Relaxed structures: Al8C3N4

The amount of Br in Al8C3N4 was varied, by putting it in place of one N atom (site 2 of 2) in cells of 45 and 15 atoms. In each cell the atoms and the lattice relaxed.

Al8C3N4 (R-3m), relaxed in HSEsol:
{"group": "R-3m", "cell": {"a": 3.198, "c": 55.108}, "sites": [["Al", "6c", 0, 0, 0.0628], ["Al", "6c", 0, 0, 0.1501], ["Al", "6c", 0, 0, 0.225], ["Al", "6c", 0, 0, 0.3157], ["C", "3a", 0, 0, 0], ["C", "6c", 0, 0, 0.19], ["N", "6c", 0, 0, 0.0958], ["N", "6c", 0, 0, 0.2826]]}

Br substituting for N (site 2 of 2) in Al8C3N4 (R-3m), 8.33% Br, relaxed in r2SCAN:
45
Lattice="-4.8594 -2.8056 0.05 -4.8876 2.8544 0.025 -1.4747 -0.8514 -18.8488" pbc="T T T"
C -8.125 -0.907 -18.588
C -1.574 -0.898 -18.554
C -4.814 -0.898 -18.529
Al -4.815 -2.706 -17.686
Al -3.141 0.005 -17.711
Al -6.549 0.003 -17.563
N -4.81 -2.774 -15.817
N -3.197 0.044 -15.842
N -6.468 0.05 -15.752
Al -4.808 -0.898 -15.177
Al -1.571 -0.893 -15.202
Al -8.093 -0.889 -15.139
N -1.564 -0.899 -13.357
N -8.071 -0.875 -13.296
N -4.809 -0.888 -13.332
Al -4.799 -2.767 -12.666
Al -3.185 0.049 -12.691
Al -6.431 0.071 -12.676
C -9.665 0.095 -10.69
C -6.418 0.079 -10.722
C -3.168 0.064 -10.74
Al -8.043 -0.86 -10.428
Al -4.795 -0.876 -10.407
Al -6.433 1.962 -10.407
Al -6.411 0.083 -8.576
Al -3.15 0.087 -8.597
Al -9.636 0.099 -8.547
C -4.777 -0.864 -8.192
C -6.414 1.972 -8.192
C -8.022 -0.848 -8.088
Al -4.763 -0.848 -6.309
Al -6.393 1.976 -6.309
Al -8.002 -0.836 -6.188
N -4.772 -2.724 -5.497
N -6.337 0.125 -5.47
N -3.135 0.051 -5.522
Al -5.148 -2.505 -3.752
Al -3.133 -0.384 -3.777
Al -5.951 0.348 -3.708
N -1.522 -0.827 -2.956
N -4.726 -0.888 -2.931
Br -7.956 -0.809 -2.793
Al -4.858 -0.5 -0.98
Al -6.139 1.719 -0.98
Al -3.489 1.77 -0.467

Br substituting for N (site 2 of 2) in Al8C3N4 (R-3m), 8.33% Br, relaxed in PBEsol (doubtful: this method may have relaxed the cell to another structure than the given one):
45
Lattice="-4.8753 -2.8148 0.0008 -4.8757 2.8154 0.0004 -1.6227 -0.9369 -18.8455" pbc="T T T"
C -4.873 -0.951 -18.714
C -8.114 -0.931 -18.714
C -1.635 -0.93 -18.715
Al -4.874 -2.741 -17.695
Al -6.564 -0.036 -17.694
Al -3.185 -0.036 -17.695
N -4.874 -2.807 -15.843
N -6.507 -0.003 -15.843
N -3.243 -0.003 -15.844
Al -8.129 -0.94 -15.207
Al -4.875 -0.934 -15.21
Al -6.496 1.876 -15.21
N -8.127 -0.938 -13.358
N -4.875 -0.935 -13.361
N -6.498 1.877 -13.361
Al -4.877 -2.812 -12.706
Al -6.497 0.003 -12.706
Al -3.249 -0.003 -12.707
C -4.873 -2.814 -10.753
C -6.5 0.001 -10.753
C -3.249 0.002 -10.754
Al -8.125 -0.937 -10.48
Al -4.874 -0.937 -10.43
Al -1.624 -0.938 -10.43
Al -9.736 -0.006 -8.597
Al -6.513 -0.007 -8.597
Al -3.249 0.017 -8.598
C -4.874 -0.937 -8.217
C -1.624 -0.937 -8.217
C -8.124 -0.937 -8.124
Al -4.874 -0.937 -6.325
Al -1.623 -0.937 -6.325
Al -8.124 -0.937 -6.215
N -4.91 -2.793 -5.517
N -6.462 0.023 -5.517
N -3.249 -0.041 -5.517
Al -5.312 -2.56 -3.759
Al -3.248 -0.505 -3.76
Al -6.059 0.255 -3.76
Br -8.123 -0.936 -2.881
N -4.873 -0.937 -2.896
N -1.623 -0.937 -2.896
Al -4.876 -0.936 -0.92
Al -6.499 1.876 -0.92
Al -8.129 -0.94 -0.527

Br substituting for N (site 2 of 2) in Al8C3N4 (R-3m), 8.33% Br, relaxed in HSE06:
45
Lattice="-4.8543 -2.8026 0.0476 -4.8809 2.8486 0.0238 -1.4802 -0.8546 -18.8227" pbc="T T T"
C -8.115 -0.908 -18.57
C -4.811 -0.898 -18.509
C -1.574 -0.899 -18.533
Al -4.812 -2.704 -17.662
Al -3.138 0.003 -17.685
Al -6.542 0.001 -17.538
N -4.807 -2.774 -15.798
N -3.196 0.042 -15.822
N -6.462 0.047 -15.732
Al -4.805 -0.9 -15.157
Al -1.572 -0.893 -15.181
Al -8.087 -0.891 -15.119
N -8.064 -0.878 -13.281
N -4.807 -0.89 -13.316
N -1.565 -0.9 -13.34
Al -3.185 0.045 -12.673
Al -6.427 0.067 -12.66
Al -4.798 -2.765 -12.649
C -9.658 0.09 -10.679
C -6.414 0.075 -10.71
C -3.168 0.06 -10.726
Al -8.037 -0.862 -10.421
Al -4.792 -0.877 -10.396
Al -1.547 -0.894 -10.42
Al -6.41 0.077 -8.566
Al -3.151 0.084 -8.586
Al -9.629 0.093 -8.538
C -4.776 -0.867 -8.181
C -6.411 1.964 -8.181
C -8.017 -0.851 -8.075
Al -4.763 -0.851 -6.303
Al -6.39 1.968 -6.303
Al -7.998 -0.84 -6.18
N -4.772 -2.725 -5.484
N -3.137 0.048 -5.508
N -6.334 0.121 -5.456
Al -3.137 -0.404 -3.773
Al -5.163 -2.5 -3.75
Al -5.942 0.347 -3.703
N -4.729 -0.894 -2.923
N -1.529 -0.83 -2.946
Br -7.952 -0.813 -2.799
Al -4.852 -0.5 -0.98
Al -6.131 1.715 -0.98
Al -3.478 1.769 -0.475

Br substituting for N (site 2 of 2) in Al8C3N4 (R-3m), 8.33% Br, relaxed in HSEsol:
45
Lattice="-4.8359 -2.792 0.0453 -4.8612 2.8358 0.0226 -1.4807 -0.8549 -18.7449" pbc="T T T"
C -8.087 -0.907 -18.501
C -1.571 -0.89 -18.467
C -4.789 -0.901 -18.444
Al -4.794 -2.699 -17.591
Al -3.131 0.005 -17.614
Al -6.514 0.001 -17.474
N -3.185 0.04 -15.757
N -4.79 -2.764 -15.735
N -6.437 0.045 -15.672
Al -8.056 -0.89 -15.06
Al -4.788 -0.898 -15.097
Al -1.568 -0.891 -15.12
N -4.79 -0.889 -13.262
N -1.561 -0.898 -13.285
N -8.034 -0.877 -13.228
Al -4.782 -2.756 -12.599
Al -3.174 0.043 -12.622
Al -6.403 0.065 -12.61
C -6.392 0.071 -10.667
C -3.159 0.058 -10.682
C -9.623 0.086 -10.637
Al -8.009 -0.862 -10.379
Al -4.777 -0.876 -10.353
Al -1.544 -0.892 -10.376
Al -3.143 0.081 -8.551
Al -9.595 0.088 -8.505
Al -6.388 0.073 -8.532
C -4.761 -0.867 -8.148
C -6.389 1.953 -8.148
C -7.99 -0.851 -8.042
Al -4.749 -0.851 -6.277
Al -6.369 1.955 -6.277
Al -7.971 -0.841 -6.153
N -4.759 -2.718 -5.462
N -3.129 0.044 -5.485
N -6.314 0.116 -5.432
Al -3.132 -0.407 -3.755
Al -5.151 -2.494 -3.733
Al -5.918 0.345 -3.685
N -4.716 -0.897 -2.905
N -1.531 -0.83 -2.928
Br -7.928 -0.815 -2.797
Al -4.838 -0.516 -0.97
Al -6.124 1.711 -0.97
Al -3.464 1.762 -0.487

Br substituting for N (site 2 of 2) in Al8C3N4 (R-3m), 25% Br, relaxed in r2SCAN:
15
Lattice="-3.232 0 0 -1.616 -2.799 0 0 -1.866 21.4485" pbc="T T T"
C -3.247 -0.12 1.044
Al -3.247 -1.986 1.994
N -3.247 -1.986 3.829
Al -1.631 -2.919 4.488
N -1.631 -2.919 6.321
Al -3.247 -1.986 6.999
C -3.247 -1.986 8.944
Al -1.631 -2.919 9.324
Al -3.247 -1.986 11.16
C -1.631 -2.919 11.519
Al -1.631 -2.919 13.473
N -3.247 -1.986 14.12
Al -3.247 -1.986 15.985
Br -3.247 -3.852 19.661
Al -1.631 -2.919 21.424

Br substituting for N (site 2 of 2) in Al8C3N4 (R-3m), 25% Br, relaxed in PBEsol:
15
Lattice="-3.2325 0 0 -1.6163 -2.7994 0 0 -1.8663 21.1846" pbc="T T T"
C -3.248 -0.12 0.955
Al -3.248 -1.986 1.901
N -3.248 -1.986 3.747
Al -1.631 -2.92 4.393
N -1.631 -2.92 6.238
Al -3.248 -1.986 6.903
C -3.248 -1.986 8.858
Al -1.631 -2.92 9.233
Al -3.248 -1.986 11.075
C -1.631 -2.92 11.434
Al -1.631 -2.92 13.395
N -3.248 -1.986 14.035
Al -3.248 -1.986 15.908
Br -3.248 -3.853 19.299
Al -1.631 -2.92 21.064

Br substituting for N (site 2 of 2) in Al8C3N4 (R-3m), 25% Br, relaxed in HSE06:
15
Lattice="-3.2286 0 0 -1.6143 -2.796 0 0 -1.864 21.4761" pbc="T T T"
C -3.244 -0.12 1.056
Al -3.244 -1.984 2.011
N -3.244 -1.984 3.84
Al -1.629 -2.916 4.502
N -1.629 -2.916 6.33
Al -3.244 -1.984 7.011
C -3.244 -1.984 8.951
Al -1.629 -2.916 9.328
Al -3.244 -1.984 11.163
C -1.629 -2.916 11.524
Al -1.629 -2.916 13.471
N -3.244 -1.984 14.128
Al -3.244 -1.984 15.983
Br -3.244 -3.848 19.713
Al -1.629 -2.916 21.47

Br substituting for N (site 2 of 2) in Al8C3N4 (R-3m), 25% Br, relaxed in HSEsol:
15
Lattice="-3.2148 0 0 -1.6074 -2.7841 0 0 -1.8561 21.2194" pbc="T T T"
C -3.23 -0.119 0.997
Al -3.23 -1.976 1.945
N -3.23 -1.976 3.77
Al -1.622 -2.904 4.425
N -1.622 -2.904 6.25
Al -3.23 -1.976 6.923
C -3.23 -1.976 8.859
Al -1.622 -2.904 9.233
Al -3.23 -1.976 11.058
C -1.622 -2.904 11.42
Al -1.622 -2.904 13.361
N -3.23 -1.976 14.015
Al -3.23 -1.976 15.864
Br -3.23 -3.832 19.407
Al -1.622 -2.904 21.155
